Relaxed structures: In4Ga2N5As

In In4Ga2N5As, one Ga atom in 4 (4-fold site) was replaced by Si or Pb. All runs used one cell of 24 atoms, in which the atoms and the lattice relaxed.

In4Ga2N5As (P1), relaxed in r2SCAN:
24
Lattice="0.0327 -3.4877 5.8689 -0.0324 -3.4878 -5.869 9.2704 1.7435 0.0524" pbc="T T T"
As 2.121 -3.487 -3.833
N 5.274 -1.744 -3.57
In 0.676 -1.743 -2.794
In 7.25 -1.744 -2.841
In 4.367 -3.488 -2.747
N 0.93 -5.232 -0.661
N 0.93 -1.744 -0.661
N 4.015 -3.488 -0.625
N 7.361 -1.744 -0.583
N 4.015 -0.001 -0.625
Ga 1.988 -3.488 -0.314
Ga 1.988 0 -0.314
In 5.162 -5.232 0.133
Ga 8.265 -3.488 0.105
In 5.162 -1.744 0.133
Ga 8.265 0 0.105
As 2.153 -3.487 2.036
N 8.127 -3.488 2.08
N 8.127 0 2.08
N 5.306 -1.744 2.299
In 7.283 -1.744 3.027
In 4.399 -3.488 3.122
In 0.709 -1.743 3.075
N 7.394 -1.744 5.286

In4Ga2N5As (P1), relaxed in PBEsol:
24
Lattice="0.0346 -3.469 5.86 -0.0342 -3.469 -5.86 9.2609 1.734 0.0555" pbc="T T T"
As 2.132 -3.468 -3.836
N 5.272 -1.735 -3.562
In 0.671 -1.733 -2.792
In 7.243 -1.735 -2.824
In 4.368 -3.47 -2.732
N 0.924 -5.204 -0.661
N 0.924 -1.735 -0.661
N 4.009 -3.47 -0.617
N 7.347 -1.735 -0.577
N 4.009 -0.001 -0.617
Ga 1.982 -3.469 -0.331
Ga 1.982 0 -0.331
In 5.157 -5.204 0.14
Ga 8.25 -3.47 0.106
In 5.156 -1.735 0.14
Ga 8.25 -0.001 0.106
As 2.167 -3.468 2.024
N 8.119 -3.469 2.08
N 8.119 0 2.08
N 5.306 -1.735 2.298
In 7.278 -1.735 3.036
In 4.402 -3.47 3.128
In 0.706 -1.733 3.068
N 7.381 -1.735 5.283

In4Ga2N5As (P1), relaxed in HSE06:
24
Lattice="0.0342 -3.4874 5.8472 -0.034 -3.4874 -5.8473 9.2585 1.7435 0.0549" pbc="T T T"
As 2.119 -3.487 -3.815
N 5.266 -1.744 -3.552
In 0.678 -1.743 -2.787
In 7.238 -1.744 -2.83
In 4.363 -3.488 -2.738
N 0.927 -5.231 -0.663
N 0.926 -1.744 -0.663
N 4.02 -3.488 -0.622
N 7.343 -1.744 -0.581
N 4.02 0 -0.622
Ga 1.986 -3.487 -0.32
Ga 1.985 0 -0.32
In 5.152 -5.231 0.136
Ga 8.251 -3.488 0.108
In 5.152 -1.744 0.136
Ga 8.251 0 0.108
As 2.153 -3.487 2.032
N 8.117 -3.488 2.088
N 8.117 0 2.088
N 5.3 -1.744 2.295
In 7.272 -1.744 3.017
In 4.397 -3.488 3.109
In 0.712 -1.743 3.06
N 7.377 -1.744 5.267

In4Ga2N5As (P1), relaxed in HSEsol:
24
Lattice="0.0354 -3.4555 5.8059 -0.0351 -3.4557 -5.8059 9.1786 1.7275 0.0567" pbc="T T T"
As 2.102 -3.455 -3.791
N 5.22 -1.728 -3.527
In 0.67 -1.727 -2.766
In 7.177 -1.728 -2.804
In 4.324 -3.456 -2.715
N 0.918 -5.184 -0.656
N 0.918 -1.728 -0.656
N 3.983 -3.456 -0.615
N 7.28 -1.728 -0.575
N 3.983 0 -0.615
Ga 1.968 -3.456 -0.32
Ga 1.967 0 -0.32
In 5.109 -5.184 0.137
Ga 8.18 -3.456 0.109
In 5.109 -1.728 0.137
Ga 8.179 0 0.109
As 2.137 -3.455 2.015
N 8.046 -3.456 2.071
N 8.046 0 2.071
N 5.256 -1.728 2.278
In 0.705 -1.727 3.04
In 7.212 -1.728 3.002
In 4.36 -3.456 3.091
N 7.315 -1.728 5.231

Si substituting for Ga (4-fold site) in In4Ga2N5As (P1), 1 in 4, relaxed in r2SCAN:
24
Lattice="0.0351 -3.5202 5.8239 -0.0291 -3.5231 -5.8256 9.1885 1.7528 0.0523" pbc="T T T"
As 2.101 -3.497 -3.753
N 5.24 -1.773 -3.52
In 7.23 -1.769 -2.867
In 4.357 -3.535 -2.698
In 0.679 -1.752 -2.738
N 0.917 -5.285 -0.692
N 3.98 -3.524 -0.583
N 0.736 -1.754 -0.576
N 7.385 -1.573 -0.563
N 3.933 -0.017 -0.6
Ga 1.941 -3.559 -0.278
Ga 1.922 0.025 -0.266
In 5.109 -5.315 0.142
Ga 8.261 -3.526 0.106
In 5.109 -1.746 0.144
Si 8.183 -0.006 0.058
N 8.046 -0.005 1.847
N 8.065 -3.527 2.031
As 2.127 -3.527 2.055
N 5.275 -1.767 2.306
In 0.694 -1.755 2.98
In 7.264 -1.765 2.961
In 4.379 -3.53 3.111
N 7.413 -1.962 5.262

Si substituting for Ga (4-fold site) in In4Ga2N5As (P1), 1 in 4, relaxed in PBEsol:
24
Lattice="0.0359 -3.4583 5.8429 -0.0331 -3.4597 -5.8437 9.2281 1.7258 0.0558" pbc="T T T"
As 2.143 -3.447 -3.783
N 5.268 -1.734 -3.536
In 7.25 -1.745 -2.859
In 0.66 -1.727 -2.752
In 4.386 -3.466 -2.679
N 0.908 -5.191 -0.686
N 3.963 -3.452 -0.581
N 0.742 -1.726 -0.589
N 7.42 -1.562 -0.557
N 3.94 -0.013 -0.593
Ga 1.933 -3.481 -0.302
Ga 1.926 0.02 -0.29
Ga 8.269 -3.463 0.101
Si 8.221 -0.003 0.057
In 5.127 -5.206 0.151
In 5.135 -1.718 0.154
N 8.099 -0.003 1.845
As 2.167 -3.464 2.048
N 8.106 -3.462 2.042
N 5.308 -1.732 2.309
In 0.669 -1.726 3.011
In 7.289 -1.721 2.988
In 4.405 -3.461 3.149
N 7.452 -1.905 5.286

Si substituting for Ga (4-fold site) in In4Ga2N5As (P1), 1 in 4, relaxed in HSE06:
24
Lattice="0.0395 -3.5172 5.8004 -0.0291 -3.5235 -5.8042 9.1798 1.7463 0.0561" pbc="T T T"
As 2.101 -3.479 -3.733
N 5.236 -1.78 -3.501
In 7.221 -1.771 -2.856
In 4.357 -3.543 -2.689
In 0.675 -1.742 -2.724
N 0.918 -5.286 -0.697
N 3.988 -3.53 -0.58
N 0.735 -1.754 -0.571
N 7.375 -1.579 -0.561
N 3.938 -0.024 -0.596
Ga 1.942 -3.564 -0.284
Ga 1.92 0.023 -0.271
In 5.106 -5.321 0.143
Ga 8.256 -3.531 0.106
In 5.103 -1.752 0.146
Si 8.173 -0.011 0.061
N 8.04 -0.009 1.857
N 8.063 -3.529 2.034
As 2.129 -3.518 2.051
N 5.272 -1.773 2.301
In 7.256 -1.771 2.948
In 0.702 -1.743 2.96
In 4.379 -3.537 3.097
N 7.406 -1.964 5.241

Si substituting for Ga (4-fold site) in In4Ga2N5As (P1), 1 in 4, relaxed in HSEsol:
24
Lattice="0.0381 -3.4847 5.7601 -0.0288 -3.4897 -5.7632 9.1017 1.7312 0.0546" pbc="T T T"
As 2.086 -3.45 -3.712
N 5.193 -1.761 -3.479
In 7.161 -1.756 -2.829
In 4.321 -3.509 -2.669
In 0.669 -1.723 -2.711
N 0.906 -5.236 -0.69
N 3.951 -3.495 -0.576
N 0.735 -1.739 -0.57
N 7.31 -1.572 -0.557
N 3.906 -0.023 -0.59
Ga 1.919 -3.525 -0.289
Ga 1.903 0.021 -0.274
In 5.061 -5.266 0.143
Ga 8.173 -3.498 0.102
In 5.063 -1.737 0.145
Si 8.104 -0.011 0.063
N 7.972 -0.009 1.847
As 2.117 -3.482 2.029
N 7.989 -3.495 2.019
N 5.229 -1.756 2.283
In 7.196 -1.751 2.936
In 0.696 -1.729 2.944
In 4.344 -3.502 3.078
N 7.339 -1.937 5.205

Pb substituting for Ga (4-fold site) in In4Ga2N5As (P1), 1 in 4, relaxed in r2SCAN:
24
Lattice="-0.1929 -3.4435 5.9753 0.1947 -3.4437 -5.9754 9.9056 1.7194 -0.31" pbc="T T T"
As 2.37 -3.664 -4.227
N 5.701 -1.722 -3.806
In 0.933 -1.727 -3.223
In 4.662 -3.447 -3.019
In 7.673 -1.74 -2.949
In 0.776 -5.161 -2.69
N 1.733 -1.721 -1.279
N 1.711 -5.168 -0.882
N 4.459 -3.435 -0.86
N 4.477 -0.008 -0.884
N 7.553 -5.068 -0.719
Ga 2.491 -3.396 -0.664
N 7.565 -1.827 -0.727
Ga 2.492 -0.048 -0.668
In 5.426 -5.177 -0.026
In 5.453 -1.708 -0.018
Pb 8.984 0 -0.05
Ga 8.076 -3.448 0.13
As 2.156 -3.222 1.748
N 8.476 -3.449 2.046
N 5.535 -1.724 2.175
N 8.516 0 2.302
In 4.456 -3.443 2.926
In 7.492 -1.71 3.036

Pb substituting for Ga (4-fold site) in In4Ga2N5As (P1), 1 in 4, relaxed in PBEsol:
24
Lattice="-0.1863 -3.4321 5.953 0.1879 -3.4327 -5.9534 9.8656 1.714 -0.2991" pbc="T T T"
As 2.346 -3.711 -4.203
N 5.665 -1.716 -3.795
In 0.934 -1.722 -3.242
In 4.638 -3.438 -3.011
In 7.632 -1.724 -2.935
In 0.724 -5.142 -2.611
N 1.709 -1.716 -1.284
N 4.448 -3.424 -0.855
N 4.463 -0.008 -0.879
N 1.68 -5.15 -0.815
N 7.54 -5.064 -0.715
Ga 2.485 -3.379 -0.665
N 7.553 -1.808 -0.724
Ga 2.485 -0.054 -0.668
In 5.419 -5.161 -0.026
In 5.447 -1.702 -0.018
Pb 8.984 0 -0.038
Ga 8.061 -3.436 0.125
As 2.135 -3.152 1.749
N 8.448 -3.438 2.04
N 5.515 -1.72 2.165
N 8.469 0.001 2.298
In 4.433 -3.43 2.911
In 7.463 -1.714 3.03

Pb substituting for Ga (4-fold site) in In4Ga2N5As (P1), 1 in 4, relaxed in HSE06:
24
Lattice="-0.2015 -3.4374 5.9617 0.203 -3.4376 -5.9619 9.9038 1.7168 -0.3235" pbc="T T T"
As 2.379 -3.658 -4.225
N 5.707 -1.719 -3.804
In 0.938 -1.723 -3.217
In 4.671 -3.441 -3.021
In 7.674 -1.739 -2.947
In 0.787 -5.153 -2.696
N 1.729 -1.718 -1.282
N 1.712 -5.158 -0.894
N 4.467 -3.429 -0.869
N 4.486 -0.007 -0.891
N 7.546 -5.061 -0.722
Ga 2.495 -3.392 -0.685
N 7.557 -1.82 -0.729
Ga 2.496 -0.047 -0.688
In 5.422 -5.168 -0.034
In 5.447 -1.705 -0.027
Pb 8.967 0 -0.046
Ga 8.06 -3.441 0.131
As 2.158 -3.215 1.736
N 8.47 -3.442 2.044
N 5.533 -1.721 2.163
N 8.511 0 2.3
In 4.458 -3.436 2.911
In 7.485 -1.704 3.023

Pb substituting for Ga (4-fold site) in In4Ga2N5As (P1), 1 in 4, relaxed in HSEsol:
24
Lattice="-0.1904 -3.4072 5.9129 0.192 -3.4078 -5.9132 9.8066 1.7015 -0.3057" pbc="T T T"
As 2.349 -3.638 -4.184
N 5.644 -1.703 -3.764
In 0.924 -1.709 -3.201
In 4.618 -3.412 -2.986
In 7.594 -1.719 -2.912
In 0.764 -5.107 -2.664
N 1.714 -1.703 -1.279
N 1.679 -5.113 -0.868
N 4.423 -3.401 -0.851
N 4.439 -0.007 -0.874
N 7.48 -5.021 -0.709
Ga 2.465 -3.361 -0.671
N 7.49 -1.8 -0.716
Ga 2.465 -0.047 -0.675
In 5.374 -5.124 -0.022
In 5.397 -1.69 -0.015
Pb 8.895 0 -0.038
Ga 7.996 -3.411 0.136
As 2.137 -3.176 1.727
N 8.392 -3.412 2.034
N 5.481 -1.708 2.153
N 8.425 0.001 2.284
In 4.411 -3.407 2.898
In 7.417 -1.694 3.01
